Relaxed structures: HfGeO4

Films of HfGeO4 were cut with (001) or (101) faces. Each has the bulk's composition, and bare surfaces. The in-plane lattice was held at the bulk's, and all atoms relaxed.

HfGeO4 (I41/a), relaxed in PBEsol:
{"group": "I4_1/a", "origin": 2, "cell": {"a": 4.853, "c": 10.482}, "sites": [["Ge", "4b", 0, 0.25, 0.625], ["Hf", "4a", 0, 0.25, 0.125], ["O", "16f", 0.1744, 0.0187, 0.2921]]}

The (001) surface of HfGeO4 (I41/a), 10.5 Å film, relaxed in PBEsol:
24
Lattice="4.8529 0 0 0 4.8529 0 0 0 22.6003" pbc="T T F"
O 3.481 1.244 6.477
O 1.372 3.609 6.477
Ge 2.426 0 7.199
Hf 0 2.426 7.446
O 1.182 0.891 8.157
O 3.671 3.962 8.157
O 3.763 1.58 9.166
O 1.09 3.273 9.166
Hf 0 0 9.985
Ge 2.426 2.426 9.978
O 1.581 1.11 10.832
O 3.272 3.743 10.832
O 4.007 1.11 11.768
O 0.846 3.743 11.768
Hf 2.426 0 12.616
Ge 0 2.426 12.622
O 1.337 1.58 13.435
O 3.516 3.273 13.435
O 3.609 0.891 14.444
O 1.244 3.962 14.444
Hf 2.426 2.426 15.155
Ge 0 0 15.401
O 1.055 1.244 16.124
O 3.798 3.609 16.124

The (101) surface of HfGeO4 (I41/a), 8.8 Å film, relaxed in PBEsol:
24
Lattice="6.2646 -0.0002 0 -1.8795 4.4742 0 0 0 20.7711" pbc="T T F"
O 1.217 4.22 6.261
O 4.043 3.525 6.8
Hf 1.222 0.297 6.906
O -0.357 1.637 7.039
Ge 2.408 3.665 7.431
O 2.125 1.932 7.937
Ge -0.751 2.166 8.649
O -0.098 3.881 8.554
O 4.276 0.151 8.993
O 0.3 1.236 9.738
O 4.094 2.562 9.652
Hf 2.492 1.061 9.859
Hf 3.772 4.202 10.912
O -0.3 4.028 11.033
O 2.171 2.702 11.119
O 3.868 0.638 11.779
Ge 0.751 3.097 12.122
O 0.098 1.383 12.217
O 4.139 3.332 12.834
Ge 3.856 1.599 13.34
O 0.356 3.627 13.732
Hf 0.658 0.492 13.865
O 2.221 1.739 13.971
O 5.047 1.043 14.511
